Relaxed structures: Ta2WSe2Te4

In Ta2WSe2Te4, one Se atom in 8 (site 1 of 2) was replaced by As or Br. All runs used one cell of 36 atoms, in which the atoms and the lattice relaxed.

Ta2WSe2Te4 (P3m1), relaxed in r2SCAN+rVV10:
{"group": "P3m1", "cell": {"a": 3.541, "c": 21.315}, "sites": [["Se", "1b", "1/3", "2/3", 0.5735], ["Se", "1b", "1/3", "2/3", 0.7225], ["Ta", "1a", 0, 0, 0.9965], ["Ta", "1b", "1/3", "2/3", 0.3305], ["Te", "1a", 0, 0, 0.243], ["Te", "1a", 0, 0, 0.4182], ["Te", "1b", "1/3", "2/3", 0.0839], ["Te", "1b", "1/3", "2/3", 0.9086], ["W", "1a", 0, 0, 0.6481]]}

Ta2WSe2Te4 (P3m1), relaxed in rVV10:
{"group": "P3m1", "cell": {"a": 3.591, "c": 21.32}, "sites": [["Se", "1b", "1/3", "2/3", 0.5737], ["Se", "1b", "1/3", "2/3", 0.7255], ["Ta", "1a", 0, 0, 0.9944], ["Ta", "1b", "1/3", "2/3", 0.331], ["Te", "1a", 0, 0, 0.2419], ["Te", "1a", 0, 0, 0.4203], ["Te", "1b", "1/3", "2/3", 0.0834], ["Te", "1b", "1/3", "2/3", 0.9049], ["W", "1a", 0, 0, 0.6497]]}

As substituting for Se (site 1 of 2) in Ta2WSe2Te4 (P3m1), 1 in 8, relaxed in r2SCAN+rVV10:
{"group": "P3m1", "cell": {"a": 7.097, "c": 21.133}, "sites": [["As", "1a", 0, 0, 0.5739], ["Se", "1a", 0, 0, 0.7226], ["Se", "3d", 0.0025, 0.5012, 0.7223], ["Se", "3d", 0.5004, 0.0007, 0.5732], ["Ta", "1a", 0, 0, 0.3325], ["Ta", "1b", "1/3", "2/3", 0.9942], ["Ta", "3d", 0.3531, 0.1766, 0.9947], ["Ta", "3d", 0.5102, 0.0204, 0.3327], ["Te", "1a", 0, 0, 0.0777], ["Te", "1a", 0, 0, 0.9114], ["Te", "1b", "1/3", "2/3", 0.2496], ["Te", "1b", "1/3", "2/3", 0.4156], ["Te", "3d", 0.0016, 0.5008, 0.9045], ["Te", "3d", 0.0024, 0.5012, 0.0844], ["Te", "3d", 0.3298, 0.1649, 0.4226], ["Te", "3d", 0.3315, 0.1658, 0.2426], ["W", "1b", "1/3", "2/3", 0.6473], ["W", "3d", 0.3332, 0.1666, 0.6479]]}

As substituting for Se (site 1 of 2) in Ta2WSe2Te4 (P3m1), 1 in 8, relaxed in rVV10:
{"group": "P3m1", "cell": {"a": 7.196, "c": 21.163}, "sites": [["As", "1a", 0, 0, 0.5744], ["Se", "1a", 0, 0, 0.7259], ["Se", "3d", 0.0025, 0.5013, 0.7256], ["Se", "3d", 0.5004, 0.0007, 0.5739], ["Ta", "1a", 0, 0, 0.3324], ["Ta", "1b", "1/3", "2/3", 0.9921], ["Ta", "3d", 0.3545, 0.1772, 0.9926], ["Ta", "3d", 0.5106, 0.0211, 0.3327], ["Te", "1a", 0, 0, 0.0769], ["Te", "1a", 0, 0, 0.9085], ["Te", "1b", "1/3", "2/3", 0.2484], ["Te", "1b", "1/3", "2/3", 0.4168], ["Te", "3d", 0.0016, 0.5008, 0.9009], ["Te", "3d", 0.0025, 0.5012, 0.0841], ["Te", "3d", 0.3299, 0.165, 0.4241], ["Te", "3d", 0.3314, 0.1657, 0.2409], ["W", "1b", "1/3", "2/3", 0.6493], ["W", "3d", 0.3333, 0.1666, 0.65]]}

Br substituting for Se (site 1 of 2) in Ta2WSe2Te4 (P3m1), 1 in 8, relaxed in r2SCAN+rVV10:
{"group": "P3m1", "cell": {"a": 7.109, "c": 21.236}, "sites": [["Br", "1a", 0, 0, 0.5705], ["Se", "1a", 0, 0, 0.72], ["Se", "3d", 0.0009, 0.5004, 0.5742], ["Se", "3d", 0.5013, 0.0026, 0.7234], ["Ta", "1a", 0, 0, 0.3304], ["Ta", "1b", "1/3", "2/3", 0.9965], ["Ta", "3d", 0.0153, 0.5077, 0.3305], ["Ta", "3d", 0.3198, 0.1599, 0.9964], ["Te", "1a", 0, 0, 0.0873], ["Te", "1a", 0, 0, 0.9048], ["Te", "1b", "1/3", "2/3", 0.2391], ["Te", "1b", "1/3", "2/3", 0.4222], ["Te", "3d", 0.3349, 0.1675, 0.4168], ["Te", "3d", 0.335, 0.1675, 0.2445], ["Te", "3d", 0.5006, 0.0012, 0.9097], ["Te", "3d", 0.5008, 0.0015, 0.0826], ["W", "1b", "1/3", "2/3", 0.6492], ["W", "3d", 0.3409, 0.1704, 0.6484]]}

Br substituting for Se (site 1 of 2) in Ta2WSe2Te4 (P3m1), 1 in 8, relaxed in rVV10:
{"group": "P3m1", "cell": {"a": 7.206, "c": 21.261}, "sites": [["Br", "1a", 0, 0, 0.5703], ["Se", "1a", 0, 0, 0.7228], ["Se", "3d", 0.0008, 0.5004, 0.5743], ["Se", "3d", 0.5013, 0.0027, 0.7265], ["Ta", "1a", 0, 0, 0.3309], ["Ta", "1b", "1/3", "2/3", 0.9945], ["Ta", "3d", 0.0147, 0.5073, 0.3309], ["Ta", "3d", 0.3198, 0.1599, 0.9943], ["Te", "1a", 0, 0, 0.087], ["Te", "1a", 0, 0, 0.901], ["Te", "1b", "1/3", "2/3", 0.238], ["Te", "1b", "1/3", "2/3", 0.4242], ["Te", "3d", 0.3348, 0.1674, 0.4189], ["Te", "3d", 0.3349, 0.1675, 0.2434], ["Te", "3d", 0.5006, 0.0011, 0.9062], ["Te", "3d", 0.5008, 0.0015, 0.0821], ["W", "1b", "1/3", "2/3", 0.6509], ["W", "3d", 0.3412, 0.1706, 0.65]]}
